Relaxed structures: MoGaO4

In MoGaO4, a fraction x of the Ga atoms was replaced by In. Every composition used one cell of 12 atoms with 2 of these sites, and the atoms and the lattice relaxed.

MoGaO4 (I41md), spin-polarized, relaxed in HSE12:
{"group": "I4_1md", "cell": {"a": 6.378, "c": 6.165}, "sites": [["Ga", "4a", 0, 0, 0.7463], ["Mo", "4a", 0, 0, 0.2274], ["O", "8b", 0, 0.1931, 0.9971], ["O", "8b", 0, 0.2079, 0.5108]]}

MoGaO4 (I41md), spin-polarized, relaxed in HSE06:
{"group": "I4_1md", "cell": {"a": 6.394, "c": 6.186}, "sites": [["Ga", "4a", 0, 0, 0.746], ["Mo", "4a", 0, 0, 0.2268], ["O", "8b", 0, 0.1929, 0.9969], ["O", "8b", 0, 0.2083, 0.5114]]}

Mo2InGaO8 (Imm2), spin-polarized, relaxed in HSE12:
{"group": "Imm2", "cell": {"a": 6.554, "b": 6.617, "c": 6.175}, "sites": [["Ga", "2b", 0, 0.5, 0.9991], ["In", "2a", 0, 0, 0.7459], ["Mo", "2a", 0, 0, 0.234], ["Mo", "2b", 0, 0.5, 0.4898], ["O", "4c", 0.1874, 0.5, 0.2492], ["O", "4c", 0.1918, 0.5, 0.7467], ["O", "4d", 0, 0.2029, 0.0313], ["O", "4d", 0, 0.2088, 0.4779]]}

Mo2InGaO8 (Imm2), spin-polarized, relaxed in HSE06:
{"group": "Imm2", "cell": {"a": 6.57, "b": 6.634, "c": 6.191}, "sites": [["Ga", "2b", 0, 0.5, 0.9991], ["In", "2a", 0, 0, 0.746], ["Mo", "2a", 0, 0, 0.2347], ["Mo", "2b", 0, 0.5, 0.49], ["O", "4c", 0.1874, 0.5, 0.2493], ["O", "4c", 0.1917, 0.5, 0.7465], ["O", "4d", 0, 0.2028, 0.0315], ["O", "4d", 0, 0.2085, 0.4773]]}

MoInO4 (I41md), spin-polarized, relaxed in HSE12:
{"group": "I4_1md", "cell": {"a": 6.649, "c": 6.523}, "sites": [["In", "4a", 0, 0, 0.7424], ["Mo", "4a", 0, 0, 0.2257], ["O", "8b", 0, 0.1869, 0.0134], ["O", "8b", 0, 0.2162, 0.4973]]}

MoInO4 (I41md), spin-polarized, relaxed in HSE06:
{"group": "I4_1md", "cell": {"a": 6.672, "c": 6.579}, "sites": [["In", "4a", 0, 0, 0.741], ["Mo", "4a", 0, 0, 0.2216], ["O", "8b", 0, 0.1866, 0.0112], ["O", "8b", 0, 0.2199, 0.5023]]}
